Relaxed structures: MnS2

Films of MnS2 with (001) faces were cut to different thicknesses. Each has the bulk's composition, and bare surfaces. The in-plane lattice was held at the bulk's, and all atoms relaxed.

The (001) surface of MnS2 (Pa-3), 5.4 Å film, spin-polarized, relaxed in PBEsol (Quantum ESPRESSO):
12
Lattice="5.4352 0 0 0 5.4352 0 0 0 17.0177" pbc="T T F"
S 4.77 0.724 6.384
S 3.383 3.442 6.384
Mn 5.315 2.679 7.249
Mn 2.838 5.396 7.249
S 2.029 2.033 7.446
S 0.689 4.75 7.446
S 4.746 2.033 9.572
S 3.407 4.75 9.572
Mn 2.597 2.679 9.769
Mn 0.12 5.396 9.769
S 2.053 0.724 10.633
S 0.665 3.442 10.633

The (001) surface of MnS2 (Pa-3), 10.9 Å film, spin-polarized, relaxed in PBEsol (Quantum ESPRESSO):
24
Lattice="5.4352 0 0 0 5.4352 0 0 0 22.4548" pbc="T T F"
S 4.775 0.835 6.357
S 3.378 3.553 6.357
Mn 2.81 0.096 7.2
Mn 5.343 2.814 7.2
S 2.069 2.17 7.672
S 0.649 4.887 7.672
S 4.751 1.927 9.316
S 3.402 4.644 9.316
Mn 2.703 2.598 9.846
Mn 0.015 5.316 9.846
S 2.086 0.526 10.515
S 0.632 3.244 10.515
S 4.803 0.526 11.94
S 3.349 3.244 11.94
Mn 5.42 2.598 12.609
Mn 2.732 5.316 12.609
S 2.033 1.927 13.139
S 0.684 4.644 13.139
S 4.786 2.17 14.783
S 3.367 4.887 14.783
Mn 0.092 0.096 15.255
Mn 2.625 2.814 15.255
S 2.058 0.835 16.098
S 0.66 3.553 16.098
